Relaxed structures: MoN

Shear strain was applied to MoN between [11-20] and [0001]. The strain is the decrease of the right angle between them, in hundredths of a radian. Only the atoms relaxed in the strained cells.

MoN (P-6m2), +1.2% shear strain between [11-20] and [0001], relaxed in r2SCAN (our DFT code):
{"group": "C2", "cell": {"a": 2.862, "b": 4.956, "c": 2.841, "beta": 90.69}, "sites": [["Mo", "2a", 0, 0, 0], ["N", "2b", 0, 0.3333, 0.5]]}

MoN (P-6m2), +1.2% shear strain between [11-20] and [0001], relaxed in PBEsol (our DFT code):
{"group": "C2", "cell": {"a": 2.844, "b": 4.927, "c": 2.825, "beta": 90.69}, "sites": [["Mo", "2a", 0, 0, 0], ["N", "2b", 0, 0.3333, 0.5]]}

MoN (P-6m2), +1.2% shear strain between [11-20] and [0001], relaxed in MS0 (VASP):
{"group": "C2", "cell": {"a": 2.861, "b": 4.955, "c": 2.841, "beta": 90.69}, "sites": [["Mo", "2a", 0, 0, 0], ["N", "2b", 0, 0.3333, 0.5]]}

MoN (P-6m2), +1.2% shear strain between [11-20] and [0001], relaxed in revTPSS (VASP):
{"group": "C2", "cell": {"a": 2.86, "b": 4.954, "c": 2.856, "beta": 90.69}, "sites": [["Mo", "2a", 0, 0, 0], ["N", "2b", 0, 0.3333, 0.5]]}

MoN (P-6m2), +1.2% shear strain between [11-20] and [0001], relaxed in HSE06 (our DFT code):
{"group": "C2", "cell": {"a": 2.837, "b": 4.913, "c": 2.825, "beta": 90.69}, "sites": [["Mo", "2a", 0, 0, 0], ["N", "2b", 0, 0.3333, 0.5]]}

MoN (P-6m2), +1.2% shear strain between [11-20] and [0001], relaxed in LDA (CP2K):
{"group": "C2", "cell": {"a": 2.836, "b": 4.912, "c": 2.816, "beta": 90.69}, "sites": [["Mo", "2a", 0, 0, 0], ["N", "2b", 0, 0.3333, 0.5]]}

MoN (P-6m2), +2.4% shear strain between [11-20] and [0001], relaxed in r2SCAN (our DFT code):
{"group": "C2", "cell": {"a": 2.862, "b": 4.956, "c": 2.841, "beta": 91.38}, "sites": [["Mo", "2a", 0, 0.0001, 0], ["N", "2b", 0, 0.3332, 0.5]]}

MoN (P-6m2), +2.4% shear strain between [11-20] and [0001], relaxed in PBEsol (our DFT code):
{"group": "C2", "cell": {"a": 2.845, "b": 4.927, "c": 2.825, "beta": 91.38}, "sites": [["Mo", "2a", 0, 0.0001, 0], ["N", "2b", 0, 0.3332, 0.5]]}

MoN (P-6m2), +2.4% shear strain between [11-20] and [0001], relaxed in MS0 (VASP):
{"group": "C2", "cell": {"a": 2.861, "b": 4.955, "c": 2.841, "beta": 91.38}, "sites": [["Mo", "2a", 0, 0.0001, 0], ["N", "2b", 0, 0.3332, 0.5]]}

MoN (P-6m2), +2.4% shear strain between [11-20] and [0001], relaxed in revTPSS (VASP):
{"group": "C2", "cell": {"a": 2.86, "b": 4.954, "c": 2.857, "beta": 91.38}, "sites": [["Mo", "2a", 0, 0.0001, 0], ["N", "2b", 0, 0.3332, 0.5]]}

MoN (P-6m2), +2.4% shear strain between [11-20] and [0001], relaxed in HSE06 (our DFT code):
{"group": "C2", "cell": {"a": 2.837, "b": 4.913, "c": 2.825, "beta": 91.38}, "sites": [["Mo", "2a", 0, 0, 0], ["N", "2b", 0, 0.3333, 0.5]]}

MoN (P-6m2), +2.4% shear strain between [11-20] and [0001], relaxed in LDA (CP2K):
{"group": "C2", "cell": {"a": 2.836, "b": 4.912, "c": 2.816, "beta": 91.38}, "sites": [["Mo", "2a", 0, 0.0001, 0], ["N", "2b", 0, 0.3332, 0.5]]}

MoN (P-6m2), +3.6% shear strain between [11-20] and [0001], relaxed in r2SCAN (our DFT code):
{"group": "C2", "cell": {"a": 2.862, "b": 4.956, "c": 2.841, "beta": 92.06}, "sites": [["Mo", "2a", 0, 0.0003, 0], ["N", "2b", 0, 0.3331, 0.5]]}

MoN (P-6m2), +3.6% shear strain between [11-20] and [0001], relaxed in PBEsol (our DFT code):
{"group": "C2", "cell": {"a": 2.845, "b": 4.927, "c": 2.825, "beta": 92.06}, "sites": [["Mo", "2a", 0, 0.0003, 0], ["N", "2b", 0, 0.3331, 0.5]]}

MoN (P-6m2), +3.6% shear strain between [11-20] and [0001], relaxed in LDA (VASP):
{"group": "C2", "cell": {"a": 2.834, "b": 4.907, "c": 2.813, "beta": 92.06}, "sites": [["Mo", "2a", 0, 0.0003, 0], ["N", "2b", 0, 0.3331, 0.5]]}

MoN (P-6m2), +3.6% shear strain between [11-20] and [0001], relaxed in MS0 (VASP):
{"group": "C2", "cell": {"a": 2.861, "b": 4.955, "c": 2.841, "beta": 92.06}, "sites": [["Mo", "2a", 0, 0.0003, 0], ["N", "2b", 0, 0.333, 0.5]]}

MoN (P-6m2), +3.6% shear strain between [11-20] and [0001], relaxed in revTPSS (VASP):
{"group": "C2", "cell": {"a": 2.861, "b": 4.954, "c": 2.857, "beta": 92.06}, "sites": [["Mo", "2a", 0, 0.0003, 0], ["N", "2b", 0, 0.3331, 0.5]]}

MoN (P-6m2), +3.6% shear strain between [11-20] and [0001], relaxed in HSE06 (our DFT code):
{"group": "C2", "cell": {"a": 2.837, "b": 4.913, "c": 2.826, "beta": 92.06}, "sites": [["Mo", "2a", 0, 0.0001, 0], ["N", "2b", 0, 0.3333, 0.5]]}
